Relaxed structures: HfNbCN

In HfNbCN, one Nb atom in 7 was replaced by Ti, Mo or Bi. All runs used one cell of 28 atoms, in which the atoms and the lattice relaxed.

Ti substituting for Nb in HfNbCN (R3m), 1 in 7, relaxed in PBE (VASP):
{"group": "R3", "cell": {"a": 8.428, "c": 15.692}, "sites": [["C", "3a", 0, 0, 0.4291], ["C", "9b", 0.047, 0.2358, 0.0979], ["C", "9b", 0.1431, 0.715, 0.4296], ["Hf", "3a", 0, 0, 0.6803], ["Hf", "9b", 0.0481, 0.2378, 0.346], ["Hf", "9b", 0.1429, 0.7139, 0.6808], ["N", "3a", 0, 0, 0.9291], ["N", "9b", 0.0483, 0.2386, 0.5954], ["N", "9b", 0.1459, 0.7143, 0.9271], ["Nb", "9b", 0.0475, 0.2373, 0.8423], ["Nb", "9b", 0.1437, 0.7142, 0.1757], ["Ti", "3a", 0, 0, 0.1769]]}

Mo substituting for Nb in HfNbCN (R3m), 1 in 7, relaxed in PBE (VASP):
{"group": "R3", "cell": {"a": 8.431, "c": 15.698}, "sites": [["C", "3a", 0, 0, 0.4304], ["C", "9b", 0.048, 0.2388, 0.0963], ["C", "9b", 0.1433, 0.7149, 0.4301], ["Hf", "3a", 0, 0, 0.6807], ["Hf", "9b", 0.0476, 0.2376, 0.3464], ["Hf", "9b", 0.1443, 0.715, 0.6813], ["Mo", "3a", 0, 0, 0.1716], ["N", "3a", 0, 0, 0.9285], ["N", "9b", 0.0484, 0.2384, 0.595], ["N", "9b", 0.1418, 0.7136, 0.9287], ["Nb", "9b", 0.0488, 0.2399, 0.8428], ["Nb", "9b", 0.1416, 0.715, 0.1758]]}

Bi substituting for Nb in HfNbCN (R3m), 1 in 7, relaxed in PBE (VASP):
{"group": "R3", "cell": {"a": 8.558, "c": 15.87}, "sites": [["Bi", "3a", 0, 0, 0.3959], ["C", "3a", 0, 0, 0.1477], ["C", "9b", 0.0466, 0.8083, 0.809], ["C", "9b", 0.134, 0.4159, 0.1424], ["Hf", "3a", 0, 0, 0.8917], ["Hf", "9b", 0.0522, 0.811, 0.5577], ["Hf", "9b", 0.1468, 0.4271, 0.8922], ["N", "3a", 0, 0, 0.6393], ["N", "9b", 0.0538, 0.7951, 0.3061], ["N", "9b", 0.1413, 0.4289, 0.6419], ["Nb", "9b", 0.0398, 0.8181, 0.0634], ["Nb", "9b", 0.1503, 0.4441, 0.3957]]}
